Relaxed structures: PdPt7Si4

In PdPt7Si4, every Pt atom was replaced by Ni, Ru or Ir. Each began in the structure of PdPt7Si4, and the atoms and the lattice relaxed within its symmetry.

PdPt7Si4 (I-42m), relaxed in PBEsol (our DFT code):
{"group": "I-42m", "cell": {"a": 5.558, "c": 11.856}, "sites": [["Pd", "2b", 0, 0, 0.5], ["Pt", "2a", 0, 0, 0], ["Pt", "4c", 0, 0.5, 0], ["Pt", "4d", 0, 0.5, 0.25], ["Pt", "4e", 0, 0, 0.251], ["Si", "8i", 0.2491, 0.2491, 0.875]]}

PdPt7Si4 (I-42m), relaxed in WC (GPAW):
{"group": "I-42m", "cell": {"a": 5.578, "c": 11.896}, "sites": [["Pd", "2b", 0, 0, 0.5], ["Pt", "2a", 0, 0, 0], ["Pt", "4c", 0, 0.5, 0], ["Pt", "4d", 0, 0.5, 0.25], ["Pt", "4e", 0, 0, 0.2511], ["Si", "8i", 0.2491, 0.2491, 0.875]]}

PdPt7Si4 (I-42m), relaxed in mBEEF (VASP):
{"group": "I-42m", "cell": {"a": 5.521, "c": 11.762}, "sites": [["Pd", "2b", 0, 0, 0.5], ["Pt", "2a", 0, 0, 0], ["Pt", "4c", 0, 0.5, 0], ["Pt", "4d", 0, 0.5, 0.25], ["Pt", "4e", 0, 0, 0.2507], ["Si", "8i", 0.249, 0.249, 0.8749]]}

PdPt7Si4 (I-42m), relaxed in HSE06 (our DFT code):
{"group": "I-42m", "cell": {"a": 5.561, "c": 11.883}, "sites": [["Pd", "2b", 0, 0, 0.5], ["Pt", "2a", 0, 0, 0], ["Pt", "4c", 0, 0.5, 0], ["Pt", "4d", 0, 0.5, 0.25], ["Pt", "4e", 0, 0, 0.2511], ["Si", "8i", 0.2486, 0.2486, 0.8748]]}

PdPt7Si4 (I-42m), relaxed in HSE12 (our DFT code):
{"group": "I-42m", "cell": {"a": 5.554, "c": 11.861}, "sites": [["Pd", "2b", 0, 0, 0.5], ["Pt", "2a", 0, 0, 0], ["Pt", "4c", 0, 0.5, 0], ["Pt", "4d", 0, 0.5, 0.25], ["Pt", "4e", 0, 0, 0.2511], ["Si", "8i", 0.2486, 0.2486, 0.8748]]}

Ni7PdSi4 (I-42m), relaxed in r2SCAN (our DFT code):
{"group": "I-42m", "cell": {"a": 5.222, "c": 11.061}, "sites": [["Ni", "2a", 0, 0, 0], ["Ni", "4c", 0, 0.5, 0], ["Ni", "4d", 0, 0.5, 0.25], ["Ni", "4e", 0, 0, 0.2542], ["Pd", "2b", 0, 0, 0.5], ["Si", "8i", 0.2402, 0.2402, 0.8719]]}

Ni7PdSi4 (I-42m), relaxed in mBEEF (VASP):
{"group": "I-42m", "cell": {"a": 5.192, "c": 11.018}, "sites": [["Ni", "2a", 0, 0, 0], ["Ni", "4c", 0, 0.5, 0], ["Ni", "4d", 0, 0.5, 0.25], ["Ni", "4e", 0, 0, 0.2537], ["Pd", "2b", 0, 0, 0.5], ["Si", "8i", 0.241, 0.241, 0.8722]]}

Ni7PdSi4 (I-42m), relaxed in HSE12 (our DFT code):
{"group": "I-42m", "cell": {"a": 5.176, "c": 11.088}, "sites": [["Ni", "2a", 0, 0, 0], ["Ni", "4c", 0, 0.5, 0], ["Ni", "4d", 0, 0.5, 0.25], ["Ni", "4e", 0, 0, 0.2547], ["Pd", "2b", 0, 0, 0.5], ["Si", "8i", 0.2395, 0.2395, 0.8721]]}

PdRu7Si4 (I-42m), relaxed in r2SCAN (our DFT code):
{"group": "I-42m", "cell": {"a": 5.601, "c": 11.195}, "sites": [["Pd", "2b", 0, 0, 0.5], ["Ru", "2a", 0, 0, 0], ["Ru", "4c", 0, 0.5, 0], ["Ru", "4d", 0, 0.5, 0.25], ["Ru", "4e", 0, 0, 0.2501], ["Si", "8i", 0.2461, 0.2461, 0.8735]]}

PdRu7Si4 (I-42m), relaxed in mBEEF (VASP):
{"group": "I-42m", "cell": {"a": 5.565, "c": 11.124}, "sites": [["Pd", "2b", 0, 0, 0.5], ["Ru", "2a", 0, 0, 0], ["Ru", "4c", 0, 0.5, 0], ["Ru", "4d", 0, 0.5, 0.25], ["Ru", "4e", 0, 0, 0.2494], ["Si", "8i", 0.247, 0.247, 0.8738]]}

PdRu7Si4 (I-42m), relaxed in HSE12 (our DFT code):
{"group": "I-42m", "cell": {"a": 5.56, "c": 11.115}, "sites": [["Pd", "2b", 0, 0, 0.5], ["Ru", "2a", 0, 0, 0], ["Ru", "4c", 0, 0.5, 0], ["Ru", "4d", 0, 0.5, 0.25], ["Ru", "4e", 0, 0, 0.2528], ["Si", "8i", 0.243, 0.243, 0.8732]]}

PdIr7Si4 (I-42m), relaxed in WC (GPAW):
{"group": "I-42m", "cell": {"a": 5.615, "c": 11.239}, "sites": [["Ir", "2a", 0, 0, 0], ["Ir", "4c", 0, 0.5, 0], ["Ir", "4d", 0, 0.5, 0.25], ["Ir", "4e", 0, 0, 0.2529], ["Pd", "2b", 0, 0, 0.5], ["Si", "8i", 0.245, 0.245, 0.8735]]}

PdIr7Si4 (I-42m), relaxed in r2SCAN (our DFT code):
{"group": "I-42m", "cell": {"a": 5.616, "c": 11.236}, "sites": [["Ir", "2a", 0, 0, 0], ["Ir", "4c", 0, 0.5, 0], ["Ir", "4d", 0, 0.5, 0.25], ["Ir", "4e", 0, 0, 0.2534], ["Pd", "2b", 0, 0, 0.5], ["Si", "8i", 0.2439, 0.2439, 0.8729]]}

PdIr7Si4 (I-42m), relaxed in mBEEF (VASP):
{"group": "I-42m", "cell": {"a": 5.561, "c": 11.14}, "sites": [["Ir", "2a", 0, 0, 0], ["Ir", "4c", 0, 0.5, 0], ["Ir", "4d", 0, 0.5, 0.25], ["Ir", "4e", 0, 0, 0.2526], ["Pd", "2b", 0, 0, 0.5], ["Si", "8i", 0.2449, 0.2449, 0.8735]]}

PdIr7Si4 (I-42m), relaxed in HSE06 (our DFT code):
{"group": "I-42m", "cell": {"a": 5.6, "c": 11.182}, "sites": [["Ir", "2a", 0, 0, 0], ["Ir", "4c", 0, 0.5, 0], ["Ir", "4d", 0, 0.5, 0.25], ["Ir", "4e", 0, 0, 0.2533], ["Pd", "2b", 0, 0, 0.5], ["Si", "8i", 0.2433, 0.2433, 0.8724]]}

PdIr7Si4 (I-42m), relaxed in HSE12 (our DFT code):
{"group": "I-42m", "cell": {"a": 5.591, "c": 11.159}, "sites": [["Ir", "2a", 0, 0, 0], ["Ir", "4c", 0, 0.5, 0], ["Ir", "4d", 0, 0.5, 0.25], ["Ir", "4e", 0, 0, 0.2531], ["Pd", "2b", 0, 0, 0.5], ["Si", "8i", 0.2432, 0.2432, 0.8723]]}

PdRu7Si4 (I-42m), held on the lattice of PdPt7Si4, relaxed in PBEsol (our DFT code):
{"group": "I-42m", "cell": {"a": 5.558, "c": 11.855}, "sites": [["Pd", "2b", 0, 0, 0.5], ["Ru", "2a", 0, 0, 0], ["Ru", "4c", 0, 0.5, 0], ["Ru", "4d", 0, 0.5, 0.25], ["Ru", "4e", 0, 0, 0.2492], ["Si", "8i", 0.2466, 0.2466, 0.8741]]}

PdRu7Si4 (I-42m), held on the lattice of PdPt7Si4, relaxed in r2SCAN (our DFT code):
{"group": "I-42m", "cell": {"a": 5.577, "c": 11.901}, "sites": [["Pd", "2b", 0, 0, 0.5], ["Ru", "2a", 0, 0, 0], ["Ru", "4c", 0, 0.5, 0], ["Ru", "4d", 0, 0.5, 0.25], ["Ru", "4e", 0, 0, 0.2504], ["Si", "8i", 0.2451, 0.2451, 0.8738]]}

PdRu7Si4 (I-42m), held on the lattice of PdPt7Si4, relaxed in mBEEF (VASP):
{"group": "I-42m", "cell": {"a": 5.521, "c": 11.762}, "sites": [["Pd", "2b", 0, 0, 0.5], ["Ru", "2a", 0, 0, 0], ["Ru", "4c", 0, 0.5, 0], ["Ru", "4d", 0, 0.5, 0.25], ["Ru", "4e", 0, 0, 0.2499], ["Si", "8i", 0.246, 0.246, 0.8741]]}

PdRu7Si4 (I-42m), held on the lattice of PdPt7Si4, relaxed in HSE12 (our DFT code):
{"group": "I-42m", "cell": {"a": 5.554, "c": 11.861}, "sites": [["Pd", "2b", 0, 0, 0.5], ["Ru", "2a", 0, 0, 0], ["Ru", "4c", 0, 0.5, 0], ["Ru", "4d", 0, 0.5, 0.25], ["Ru", "4e", 0, 0, 0.2562], ["Si", "8i", 0.2392, 0.2392, 0.8727]]}
